Mo2RuNiSi2 (F-43m)

Mo2RuNiSi2 was derived from Mo2RuNiSi2 (R3m; itself made from NiSi2 by substitution) by rearranging the Ni and Ru atoms into a pattern of space group F-43m.

We optimised the atoms and lattice with plane-wave r2SCAN in VASP, keeping the symmetry. For comparison we relaxed it with PBEsol (GPAW) and the machine-learned potential MACE-MPA-0.

Computing times, on virtual CPUs of a shared Intel Xeon server
Method | k-points | One run
r2SCAN (VASP) | 5×5×5 | not given
r2SCAN (GPAW) | 5×5×5 | 68 min on 8 CPUs
PBEsol (GPAW) | 5×5×5 | 37 min on 8 CPUs
MACE-MPA-0 | n/a | under 1 s on 1 CPU
PBEsol+DMFT (w2dynamics) | 6×6×6 | not given
One run is the wall time to compute the 24-atom cell from scratch, at fixed geometry with those k-points, plus any analysis of its bands, orbitals and charges, which differs between methods. DMFT's k-points and times are for primitive cells, which can have fewer atoms, and one run covers its bands and all the iterations of its loop.

r2SCAN tends to overstate a metal's moments. The spins were started parallel, and another order may lie lower.

data_Mo2RuNiSi2
_symmetry_space_group_name_H-M 'F-43m'
_symmetry_Int_Tables_number 216
_cell_length_a 11.369
_cell_length_b 11.369
_cell_length_c 11.369
_cell_angle_alpha 90
_cell_angle_beta 90
_cell_angle_gamma 90
loop_
_atom_site_label
_atom_site_fract_x
_atom_site_fract_y
_atom_site_fract_z
Si1 0.0068 0.25 0.25
Si2 0 0 0.5
Si3 0 0 0
Ni1 0.1235 0.1235 0.1235
Ru1 0.1251 0.1251 0.6251
Mo1 0 0 0.2456
Mo2 0.25 0.25 0.25
Mo3 0.25 0.25 0.75

At 0 K, MACE-MPA-0 finds no imaginary vibration at the zone centre.

Property | Method and value
Formation energy (eV/atom) | r2SCAN gives −0.114, PBEsol gives −0.102, MACE-MPA-0 gives −0.084
Spin moment per atom (μB) | r2SCAN gives 0.32, PBEsol gives 0.13
Volume per atom (Å³) | r2SCAN gives 15.31, PBEsol gives 15.04, MACE-MPA-0 gives 15.61
Bulk modulus (GPa) | MACE-MPA-0 gives 202

It has no band gap in r2SCAN, and the states at the Fermi level are mainly Mo d. Dynamical mean-field theory (PBEsol+DMFT in w2dynamics; U = 3.2 eV and J = 0.53 eV on Mo d; U = 8.5 eV and J = 0.93 eV on Ni d; U = 4.7 eV and J = 0.62 eV on Ru d) describes the paramagnet at 600 K. Such results depend on U and J. The paramagnet is a Fermi liquid. It has a mass enhancement of 1.3 and unscreened d moments of up to 0.7 μB.